Trigonal MgCo3Zn4O8 from first principles

The starting structure is that of MgZn7O8 (P3m1), with the Zn on one of its sites replaced by Co.

VASP relaxed the atoms and the lattice in PBE+U, with PBE PAW potentials (O, Mg, Co, Zn), a 520 eV cutoff, Gaussian smearing of 0.05 eV, U = 3.32 eV on Co d and 4×4×4 k-points along the computed cell's own vectors. r2SCAN was run once at that geometry, with no U, from the same starting spins. The spins are collinear and spin–orbit coupling is left out, so no moment has an orbital part. An atom's moment is the part within a sphere round it, so the atoms' moments needn't add up to the cell's. In a test, such moments on V to Ni lay typically 0.2 to 0.4 μB from measured ordered moments. In a test, a search of spin orders like the one below ended with antiparallel spins for three in four known antiferromagnets, and with parallel ones for seven in eight ferromagnets.

Computing times, on virtual CPUs of a shared Intel Xeon server
Method | k-points | Work | Runs | Total CPU time
PBE+U (VASP) | 4×4×4 | 1 cell of 16 atoms, relaxed | 5 | 64 min
r2SCAN (VASP) | 4×4×4 | 1 cell of 16 atoms, fixed geometry | 1 | 40 min
A total includes any relaxation, mostly from another method's geometry, and further runs for band edges, spin states, other properties or references, whose cells and meshes can differ.

The PBE+U formation energy is against the pure elements, each relaxed by the same method but with no U on Co. It includes the fitted corrections of Wang et al. (2021) that the Materials Project uses: −0.687 eV for each O and −1.638 eV for each Co. In a test on known compounds, such values lay typically 0.05 eV per atom from measured enthalpies, and over 0.18 in one case of ten. It doesn't show whether the crystal is stable against other compounds.

Property | Method and value
Net spin moment of the 16-atom cell | PBE+U gives 3.00 μB, r2SCAN gives 3.00 μB
Formation energy | PBE+U gives −1.749 eV/atom
Volume | PBE+U gives 12.32 Å³ per atom

In PBE+U the state given has antiparallel spins that don't cancel, and a gap at the computed k-points. Its spins started with sizes of 4 μB on Co. The crystal was first relaxed from a start with parallel spins, and one other pattern of signs was then tried at that geometry. That lay 31 meV per atom of Co below the first state, so it was relaxed in its turn and is the one given. The first had parallel spins, with a net moment of 9.00 μB for this cell. An order that wasn't tried may lie lower. The relaxation kept the symmetry of the atoms and their starting spins. Any distortions of under 0.02 Å were then averaged out.

The crystal is trigonal (P3m1). Its 16-atom cell in fractional coordinates:
a, b, c = 6.569, 6.569, 5.275 Å; α, β, γ = 90°, 90°, 120°
O 0 0 0.8771
O 0.6667 0.3333 0.3812
O 0.0001 0.5001 0.8785
O 0.4999 0.5001 0.8785
O 0.4999 0.9999 0.8785
O 0.1655 0.8345 0.3817
O 0.6689 0.8345 0.3817
O 0.1655 0.3311 0.3817
Mg 0 0 0.4994
Co 0.4995 0.9989 0.497
Co 0.0011 0.5005 0.497
Co 0.4995 0.5005 0.497
Zn 0.1667 0.8333 0.0011
Zn 0.6666 0.8333 0.0011
Zn 0.1667 0.3334 0.0011
Zn 0.6667 0.3333 0.9994

Spin moments in μB, in the same order of atoms:
PBE+U: 0.00 0.04 0.04 −0.04 0.04 0.09 0.00 0.00 0.00 2.67 2.67 −2.65 0.01 0.00 0.00 0.00
r2SCAN: 0.00 0.06 0.06 −0.05 0.06 0.12 0.00 0.00 0.00 2.60 2.60 −2.57 0.01 0.00 0.00 0.00